Trigonal AlGeS2 from first principles

This crystal was modelled from AlSnS2 (R-3m) by replacing Sn by Ge.

Method
We optimised the atoms and lattice with plane-wave r2SCAN in our DFT code, keeping the symmetry. For comparison we relaxed it with PBEsol (our DFT code).

Computing times, on virtual CPUs of a shared AMD EPYC server
Method | k-points | One run
r2SCAN (our DFT code) | 12×12×12 | 51 s on 1 CPU
PBEsol (our DFT code) | 12×12×12 | 35 s on 1 CPU
SCAN (VASP) | 12×12×12 | not given
OFR2 (VASP) | 12×12×12 | not given
HSE06 (our DFT code) | 10×10×10 | 38 s on 6 CPUs
HISS (our DFT code) | 10×10×10 | 27 s on 6 CPUs
One run is the wall time to compute the 4-atom cell from scratch, at fixed geometry with those k-points, plus any analysis of its bands, orbitals and charges, which differs between methods.

A machine-learned potential finds that this structure, once disturbed, distorts and gains at least 51 meV per atom. The formation energy's elemental references include the S8 molecule. The plasma energy is the unscreened one, from the bands' slopes on the Fermi surface, which was sampled on a fine grid of its own, and not on the k-mesh. It is not the plasmon's energy, which is shifted by transitions between bands. Among metals that have been measured, Drude fits to optical data mostly come within 10% of such values for simple and noble metals. They are up to about 40% lower for transition metals and their compounds, and lower still for strongly correlated ones. The mean over directions is a root mean square. The product ρλ of resistivity and mean free path follows from the Fermi surface alone, which was sampled on a fine grid of its own, and not on the k-mesh. It assumes one mean free path λ for all electrons, and gives neither ρ nor λ by itself. The smaller it is, the less resistivity a thin film's or wire's surfaces add. As a guide to real films it is rough: among metals that have been measured, fits to resistivity against thickness match it for some, and are larger for most, at times tenfold. The mean over directions is a harmonic one.

Structure
{"space_group": "R-3m (No. 166, hexagonal axes)", "abc_angstrom": [3.43, 3.43, 23.29], "angles": [90, 90, 120], "sites": [["Al", "3a", 0, 0, 0], ["S", "6c", 0, 0, 0.3899], ["Ge", "3b", 0, 0, 0.5]]}

Properties
Formation energy (eV/atom): r2SCAN gives −0.628, PBEsol gives −0.600
Volume per atom (Å³): r2SCAN gives 19.77, PBEsol gives 19.40
Drude plasma energy (mean over directions), in eV: r2SCAN gives 4.10, PBEsol gives 4.07
Resistivity times mean free path, ρλ (mean over directions), in 10⁻¹⁶ Ω m²: r2SCAN gives 24.7, PBEsol gives 24.1

It has no band gap in r2SCAN, and the states at the Fermi level are mainly Ge p and S p. It has none in HSE06 or HISS either. RPA@r2SCAN in the program VASP has no result, as it didn't converge within the allowed steps.

Stability
At 0 K, PBEsol finds it unstable, with imaginary vibration at the zone centre (down to 29i cm⁻¹).